Relaxed structures: Ga2S2Te

In Ga2S2Te, one Ga atom in 12 was replaced by Al, Ti or In. All runs used one cell of 30 atoms, in which the atoms and the lattice relaxed.

Ga2S2Te (I41md), relaxed in N12 (VASP):
{"group": "I4_1md", "cell": {"a": 7.091, "c": 10.159}, "sites": [["Ga", "8b", 0, 0.2211, 0.0003], ["S", "8b", 0, 0.2612, 0.223], ["Te", "4a", 0, 0, 0.5917]]}

Al substituting for Ga in Ga2S2Te (I41md), 1 in 12, relaxed in HSE06 (our DFT code):
30
Lattice="-7.1614 0 0 0 -7.1542 0.0073 -3.5807 -3.5928 15.4197" pbc="T T T"
Al -7.161 -5.621 0.026
Ga -7.161 -1.602 0.011
Te -3.581 -3.58 0.956
S -7.161 -5.283 2.272
S -7.161 -1.871 2.297
Ga -5.57 -3.578 2.567
Ga -1.592 -3.578 2.567
Te -3.581 -7.165 3.533
S -5.286 -3.586 4.851
S -1.875 -3.586 4.851
Ga -3.581 -5.175 5.141
Ga -3.581 -1.998 5.14
Te -7.161 -7.166 6.109
S -3.581 -8.866 7.43
S -3.581 -5.456 7.425
Ga -5.17 -7.161 7.718
Ga -1.991 -7.161 7.718
Te -7.161 -3.58 8.672
S -8.868 -7.157 10.001
S -5.455 -7.157 10.001
Ga -7.161 -8.744 10.29
Ga -7.161 -5.568 10.284
Te -3.581 -3.561 11.238
S -7.161 -9.031 12.575
S -7.161 -5.284 12.568
Ga -8.753 -3.58 12.848
Ga -5.57 -3.58 12.848
Te -3.581 -7.194 13.846
S -9.042 -3.588 15.137
S -5.281 -3.588 15.137

Al substituting for Ga in Ga2S2Te (I41md), 1 in 12, relaxed in PBEsol (our DFT code):
30
Lattice="-7.0654 0 0 0 -7.062 0.007 -3.5327 -3.5462 15.1487" pbc="T T T"
Al -7.065 -5.546 0.025
Ga -7.065 -1.588 0.009
Te -3.533 -3.543 0.875
S -7.065 -5.253 2.274
S -7.065 -1.815 2.29
Ga -5.491 -3.534 2.522
Ga -1.575 -3.534 2.522
Te -3.533 -7.075 3.406
S -5.251 -3.541 4.802
S -1.814 -3.541 4.802
Ga -3.533 -5.113 5.05
Ga -3.533 -1.969 5.049
Te -7.065 -7.071 5.934
S -3.533 -5.351 7.329
S -3.533 -1.725 7.328
Ga -5.106 -7.069 7.58
Ga -1.96 -7.069 7.58
Te -7.065 -3.527 8.455
S -8.784 -7.061 9.859
S -5.346 -7.061 9.859
Ga -7.065 -8.632 10.11
Ga -7.065 -5.489 10.098
Te -3.533 -3.501 10.972
S -7.065 -8.877 12.391
S -7.065 -5.249 12.376
Ga -8.64 -3.532 12.62
Ga -5.49 -3.532 12.62
Te -3.533 -7.101 13.531
S -8.882 -3.548 14.904
S -5.249 -3.548 14.904

Al substituting for Ga in Ga2S2Te (I41md), 1 in 12, relaxed in r2SCAN (our DFT code):
30
Lattice="-7.1394 0 0 0 -7.1341 0.0044 -3.5697 -3.5765 15.3379" pbc="T T T"
Al -7.139 -5.608 0.024
Ga -7.139 -1.598 0.009
Te -3.57 -3.564 0.937
S -7.139 -5.273 2.269
S -7.139 -1.852 2.293
Ga -5.553 -3.563 2.555
Ga -1.586 -3.563 2.555
Te -3.57 -7.139 3.497
S -5.281 -3.571 4.836
S -1.858 -3.571 4.836
Ga -3.57 -5.154 5.114
Ga -3.57 -1.988 5.113
Te -7.139 -7.144 6.057
S -3.57 -8.848 7.398
S -3.57 -5.427 7.394
Ga -5.154 -7.138 7.674
Ga -1.986 -7.138 7.674
Te -7.139 -3.568 8.608
S -8.851 -7.134 9.955
S -5.427 -7.134 9.955
Ga -7.139 -8.716 10.23
Ga -7.139 -5.552 10.227
Te -3.57 -3.55 11.157
S -7.139 -8.995 12.512
S -7.139 -5.28 12.508
Ga -8.725 -3.57 12.777
Ga -5.553 -3.57 12.777
Te -3.57 -7.166 13.751
S -9.003 -3.575 15.062
S -5.276 -3.575 15.062

Al substituting for Ga in Ga2S2Te (I41md), 1 in 12, relaxed in N12 (VASP):
30
Lattice="-7.0911 0 0 0 -7.0815 0.0116 -3.5456 -3.5656 15.2234" pbc="T T T"
Al -7.091 -5.578 0.034
Ga -7.091 -1.584 0.026
Te -3.546 -3.548 0.911
S -7.091 -5.244 2.251
S -7.091 -1.853 2.285
Ga -5.52 -3.551 2.526
Ga -1.571 -3.551 2.526
Te -3.546 -7.098 3.457
S -5.239 -3.556 4.789
S -1.852 -3.556 4.789
Ga -3.546 -5.123 5.071
Ga -3.546 -1.988 5.063
Te -7.091 -7.098 6.012
S -3.546 -8.785 7.338
S -3.546 -5.4 7.335
Ga -5.114 -7.092 7.622
Ga -1.977 -7.092 7.622
Te -7.091 -3.546 8.551
S -8.787 -7.087 9.886
S -5.395 -7.087 9.886
Ga -7.091 -8.651 10.176
Ga -7.091 -5.521 10.165
Te -3.546 -3.516 11.08
S -7.091 -8.932 12.441
S -7.091 -5.235 12.425
Ga -8.663 -3.542 12.695
Ga -5.519 -3.542 12.695
Te -3.546 -7.137 13.66
S -8.949 -3.562 14.962
S -5.233 -3.562 14.962

Al substituting for Ga in Ga2S2Te (I41md), 1 in 12, relaxed in r2SCAN+D3(BJ) (our DFT code):
30
Lattice="-7.0788 0 0 0 -7.0739 0.0048 -3.5394 -3.5473 15.1819" pbc="T T T"
Al -7.079 -5.558 0.025
Ga -7.079 -1.586 0.009
Te -3.539 -3.538 0.896
S -7.079 -5.245 2.263
S -7.079 -1.821 2.285
Ga -5.504 -3.534 2.53
Ga -1.575 -3.534 2.53
Te -3.539 -7.081 3.429
S -5.252 -3.543 4.803
S -1.827 -3.543 4.803
Ga -3.539 -5.115 5.062
Ga -3.539 -1.97 5.061
Te -7.079 -7.078 5.963
S -3.539 -5.366 7.335
S -3.539 -1.715 7.333
Ga -5.113 -7.078 7.596
Ga -1.966 -7.078 7.596
Te -7.079 -3.538 8.49
S -8.792 -7.075 9.869
S -5.366 -7.075 9.869
Ga -7.079 -8.646 10.128
Ga -7.079 -5.503 10.123
Te -3.539 -3.521 11.012
S -7.079 -8.903 12.402
S -7.079 -5.251 12.396
Ga -8.654 -3.54 12.647
Ga -5.503 -3.54 12.647
Te -3.539 -7.106 13.58
S -8.91 -3.544 14.925
S -5.247 -3.544 14.925

Ti substituting for Ga in Ga2S2Te (I41md), 1 in 12, spin-polarized, relaxed in HSE06 (our DFT code):
30
Lattice="-7.1711 0 0 0 -7.2154 -0.0529 -3.5855 -3.4942 15.4736" pbc="T T T"
Ga -7.171 -1.615 0.022
Te -3.586 -3.575 0.981
S -7.171 -5.194 2.251
S -7.171 -1.819 2.31
Ga -5.572 -3.527 2.593
Ga -1.599 -3.527 2.593
Te -3.586 -7.125 3.536
S -5.286 -3.526 4.877
S -1.885 -3.526 4.877
Ga -3.586 -5.126 5.149
Ga -3.586 -1.93 5.172
Te -7.171 -7.141 6.088
S -3.586 -8.861 7.404
S -3.586 -5.447 7.428
Ga -5.177 -7.156 7.695
Ga -1.994 -7.156 7.695
Te -7.171 -3.548 8.693
S -8.872 -7.168 9.978
S -5.47 -7.168 9.978
Ga -7.171 -8.769 10.255
Ga -7.171 -5.572 10.268
Te -3.586 -3.489 11.26
S -7.171 -9.101 12.532
S -7.171 -5.305 12.554
Ga -8.758 -3.601 12.855
Ga -5.584 -3.601 12.855
Te -3.586 -7.03 13.847
S -9.005 -3.577 15.153
S -5.337 -3.577 15.153
Ti -3.586 -9.203 15.417

Ti substituting for Ga in Ga2S2Te (I41md), 1 in 12, spin-polarized, relaxed in PBEsol (our DFT code):
30
Lattice="-7.0652 0 0 0 -7.099 -0.0355 -3.5326 -3.4731 15.2115" pbc="T T T"
Ti -7.065 -5.616 -0.02
Ga -7.065 -1.597 0.012
Te -3.533 -3.549 0.897
S -7.065 -5.206 2.268
S -7.065 -1.79 2.297
Ga -5.486 -3.504 2.55
Ga -1.579 -3.504 2.55
Te -3.533 -7.028 3.42
S -5.248 -3.489 4.834
S -1.818 -3.489 4.834
Ga -3.533 -5.066 5.072
Ga -3.533 -1.912 5.082
Te -7.065 -7.045 5.933
S -3.533 -8.773 7.327
S -3.533 -5.334 7.348
Ga -5.105 -7.055 7.58
Ga -1.96 -7.055 7.58
Te -7.065 -3.5 8.485
S -8.782 -7.06 9.859
S -5.349 -7.06 9.859
Ga -7.065 -8.638 10.099
Ga -7.065 -5.485 10.106
Te -3.533 -3.449 10.984
S -7.065 -8.915 12.375
S -7.065 -5.26 12.387
Ga -8.64 -3.537 12.631
Ga -5.49 -3.537 12.631
Te -3.533 -7.007 13.558
S -8.851 -3.524 14.931
S -5.28 -3.524 14.931

Ti substituting for Ga in Ga2S2Te (I41md), 1 in 12, spin-polarized, relaxed in r2SCAN (our DFT code):
30
Lattice="-7.1505 0 0 0 -7.1893 -0.0514 -3.5753 -3.4842 15.3914" pbc="T T T"
Ga -7.151 -1.602 0.027
Te -3.575 -3.564 0.958
S -7.151 -5.187 2.234
S -7.151 -1.805 2.309
Ga -5.555 -3.518 2.581
Ga -1.596 -3.518 2.581
Te -3.575 -7.101 3.499
S -5.282 -3.516 4.863
S -1.869 -3.516 4.863
Ga -3.575 -5.109 5.122
Ga -3.575 -1.925 5.144
Te -7.151 -7.118 6.039
S -3.575 -8.842 7.375
S -3.575 -5.418 7.398
Ga -5.161 -7.132 7.656
Ga -1.989 -7.132 7.656
Te -7.151 -3.535 8.627
S -8.858 -7.143 9.936
S -5.443 -7.143 9.936
Ga -7.151 -8.738 10.201
Ga -7.151 -5.553 10.213
Te -3.575 -3.473 11.183
S -7.151 -9.059 12.475
S -7.151 -5.301 12.495
Ga -8.732 -3.59 12.787
Ga -5.569 -3.59 12.787
Te -3.575 -7.006 13.76
S -8.969 -3.563 15.082
S -5.333 -3.563 15.082
Ti -3.575 -9.175 15.332

Ti substituting for Ga in Ga2S2Te (I41md), 1 in 12, spin-polarized, relaxed in N12 (VASP):
30
Lattice="-7.0908 0 0 0 -7.1305 -0.0466 -3.5454 -3.4655 15.3337" pbc="T T T"
Ti -7.091 -5.667 0.012
Ga -7.091 -1.597 0.026
Te -3.545 -3.557 0.963
S -7.091 -5.174 2.278
S -7.091 -1.809 2.295
Ga -5.514 -3.501 2.582
Ga -1.577 -3.501 2.582
Te -3.545 -7.037 3.502
S -5.234 -3.483 4.848
S -1.857 -3.483 4.848
Ga -3.545 -5.058 5.12
Ga -3.545 -1.909 5.136
Te -7.091 -7.049 6.009
S -3.545 -8.757 7.349
S -3.545 -5.366 7.376
Ga -5.116 -7.063 7.624
Ga -1.975 -7.063 7.624
Te -7.091 -3.515 8.58
S -8.779 -7.088 9.886
S -5.402 -7.088 9.886
Ga -7.091 -8.668 10.148
Ga -7.091 -5.515 10.169
Te -3.545 -3.48 11.117
S -7.091 -8.978 12.412
S -7.091 -5.241 12.435
Ga -8.66 -3.544 12.726
Ga -5.521 -3.544 12.726
Te -3.545 -7.043 13.759
S -8.912 -3.533 15.007
S -5.269 -3.533 15.007

Ti substituting for Ga in Ga2S2Te (I41md), 1 in 12, spin-polarized, relaxed in r2SCAN+D3(BJ) (our DFT code):
30
Lattice="-7.0893 0 0 0 -7.1247 -0.0416 -3.5447 -3.4725 15.2188" pbc="T T T"
Ga -7.089 -1.586 0.032
Te -3.545 -3.543 0.911
S -7.089 -5.174 2.224
S -7.089 -1.785 2.304
Ga -5.505 -3.502 2.55
Ga -1.584 -3.502 2.55
Te -3.545 -7.051 3.43
S -5.253 -3.498 4.824
S -1.836 -3.498 4.824
Ga -3.545 -5.079 5.068
Ga -3.545 -1.919 5.083
Te -7.089 -7.066 5.946
S -3.545 -8.79 7.316
S -3.545 -5.363 7.337
Ga -5.12 -7.079 7.577
Ga -1.97 -7.079 7.577
Te -7.089 -3.513 8.503
S -8.799 -7.087 9.85
S -5.38 -7.087 9.85
Ga -7.089 -8.67 10.1
Ga -7.089 -5.509 10.106
Te -3.545 -3.443 11.035
S -7.089 -8.97 12.368
S -7.089 -5.279 12.38
Ga -8.66 -3.568 12.653
Ga -5.519 -3.568 12.653
Te -3.545 -6.944 13.558
S -8.875 -3.544 14.941
S -5.304 -3.544 14.941
Ti -3.545 -9.096 15.147

In substituting for Ga in Ga2S2Te (I41md), 1 in 12, relaxed in HSE06 (our DFT code):
30
Lattice="-7.17 0 0 0 -7.2351 -0.0556 -3.585 -3.4981 15.5088" pbc="T T T"
Te -3.585 -3.622 1.017
S -7.17 -1.89 2.23
S -7.17 -5.289 2.403
Ga -5.584 -3.577 2.622
Ga -1.586 -3.577 2.622
Te -3.585 -7.123 3.562
S -5.284 -3.516 4.901
S -1.886 -3.516 4.901
Ga -3.585 -5.123 5.177
Ga -3.585 -1.916 5.19
Te -7.17 -7.159 6.107
S -3.585 -8.872 7.421
S -3.585 -5.455 7.453
Ga -5.176 -7.167 7.715
Ga -1.994 -7.167 7.715
Te -7.17 -3.549 8.718
S -8.868 -7.181 9.997
S -5.472 -7.181 9.997
Ga -7.17 -8.786 10.276
Ga -7.17 -5.577 10.292
Te -3.585 -3.548 11.299
S -7.17 -9.111 12.555
S -7.17 -5.301 12.574
Ga -8.752 -3.595 12.896
Ga -5.589 -3.595 12.896
Te -3.585 -6.997 13.709
S -8.99 -3.615 15.181
S -5.35 -3.615 15.181
In -3.585 -9.061 15.441
Ga -3.585 -5.121 15.442

In substituting for Ga in Ga2S2Te (I41md), 1 in 12, relaxed in PBEsol (our DFT code):
30
Lattice="-7.0783 0 0 0 -7.1336 -0.0555 -3.5392 -3.4473 15.2286" pbc="T T T"
Te -3.539 -3.574 0.936
S -7.078 -1.836 2.221
S -7.078 -5.264 2.392
Ga -5.51 -3.538 2.573
Ga -1.569 -3.538 2.573
Te -3.539 -7.014 3.429
S -5.252 -3.464 4.847
S -1.826 -3.464 4.847
Ga -3.539 -5.051 5.085
Ga -3.539 -1.88 5.09
Te -7.078 -7.045 5.928
S -3.539 -8.782 7.317
S -3.539 -5.342 7.356
Ga -5.115 -7.066 7.572
Ga -1.964 -7.066 7.572
Te -7.078 -3.504 8.497
S -8.79 -7.084 9.85
S -5.367 -7.084 9.85
Ga -7.078 -8.671 10.089
Ga -7.078 -5.499 10.108
Te -3.539 -3.513 11.035
S -7.078 -8.947 12.363
S -7.078 -5.264 12.386
Ga -8.642 -3.545 12.668
Ga -5.514 -3.545 12.668
Te -3.539 -6.872 13.373
S -8.839 -3.556 14.947
S -5.318 -3.556 14.947
In -3.539 -8.906 15.145
Ga -3.539 -5.044 15.161

In substituting for Ga in Ga2S2Te (I41md), 1 in 12, relaxed in r2SCAN (our DFT code):
30
Lattice="-7.1476 0 0 0 -7.2116 -0.0505 -3.5738 -3.4972 15.4238" pbc="T T T"
Te -3.574 -3.612 0.995
S -7.148 -1.877 2.227
S -7.148 -5.29 2.408
Ga -5.568 -3.571 2.609
Ga -1.58 -3.571 2.609
Te -3.574 -7.111 3.527
S -5.279 -3.512 4.885
S -1.869 -3.512 4.885
Ga -3.574 -5.114 5.149
Ga -3.574 -1.918 5.162
Te -7.148 -7.14 6.059
S -3.574 -8.861 7.395
S -3.574 -5.433 7.423
Ga -5.159 -7.15 7.676
Ga -1.988 -7.15 7.676
Te -7.148 -3.54 8.653
S -8.852 -7.161 9.955
S -5.443 -7.161 9.955
Ga -7.148 -8.76 10.227
Ga -7.148 -5.563 10.235
Te -3.574 -3.532 11.221
S -7.148 -9.072 12.504
S -7.148 -5.297 12.513
Ga -8.723 -3.587 12.827
Ga -5.572 -3.587 12.827
Te -3.574 -6.982 13.61
S -8.949 -3.618 15.109
S -5.346 -3.618 15.109
In -3.574 -9.038 15.357
Ga -3.574 -5.116 15.357

In substituting for Ga in Ga2S2Te (I41md), 1 in 12, relaxed in N12 (VASP):
30
Lattice="-7.0961 0 0 0 -7.1592 -0.0579 -3.5481 -3.4553 15.3339" pbc="T T T"
Te -3.548 -3.582 0.983
S -7.096 -1.862 2.212
S -7.096 -5.239 2.381
Ga -5.53 -3.539 2.591
Ga -1.566 -3.539 2.591
Te -3.548 -7.047 3.51
S -5.235 -3.48 4.851
S -1.861 -3.48 4.851
Ga -3.548 -5.065 5.125
Ga -3.548 -1.901 5.142
Te -7.096 -7.07 6.027
S -3.548 -8.779 7.349
S -3.548 -5.382 7.383
Ga -5.116 -7.083 7.637
Ga -1.98 -7.083 7.637
Te -7.096 -3.517 8.594
S -8.782 -7.108 9.896
S -5.41 -7.108 9.896
Ga -7.096 -8.696 10.152
Ga -7.096 -5.527 10.174
Te -3.548 -3.515 11.145
S -7.096 -9.006 12.411
S -7.096 -5.247 12.434
Ga -8.656 -3.553 12.745
Ga -5.536 -3.553 12.745
Te -3.548 -6.906 13.529
S -8.891 -3.568 15.01
S -5.301 -3.568 15.01
In -3.548 -8.954 15.26
Ga -3.548 -5.053 15.272

In substituting for Ga in Ga2S2Te (I41md), 1 in 12, relaxed in r2SCAN+D3(BJ) (our DFT code):
30
Lattice="-7.0881 0 0 0 -7.1477 -0.0465 -3.544 -3.4736 15.2639" pbc="T T T"
Te -3.544 -3.587 0.953
S -7.088 -1.852 2.222
S -7.088 -5.269 2.399
Ga -5.519 -3.549 2.583
Ga -1.569 -3.549 2.583
Te -3.544 -7.054 3.459
S -5.25 -3.487 4.851
S -1.838 -3.487 4.851
Ga -3.544 -5.077 5.097
Ga -3.544 -1.904 5.107
Te -7.088 -7.08 5.966
S -3.544 -8.803 7.336
S -3.544 -5.373 7.363
Ga -5.119 -7.092 7.598
Ga -1.969 -7.092 7.598
Te -7.088 -3.51 8.535
S -8.794 -7.1 9.869
S -5.383 -7.1 9.869
Ga -7.088 -8.687 10.128
Ga -7.088 -5.513 10.13
Te -3.544 -3.497 11.077
S -7.088 -8.976 12.398
S -7.088 -5.268 12.4
Ga -8.652 -3.556 12.698
Ga -5.524 -3.556 12.698
Te -3.544 -6.921 13.434
S -8.859 -3.59 14.972
S -5.318 -3.59 14.972
In -3.544 -8.955 15.195
Ga -3.544 -5.078 15.2
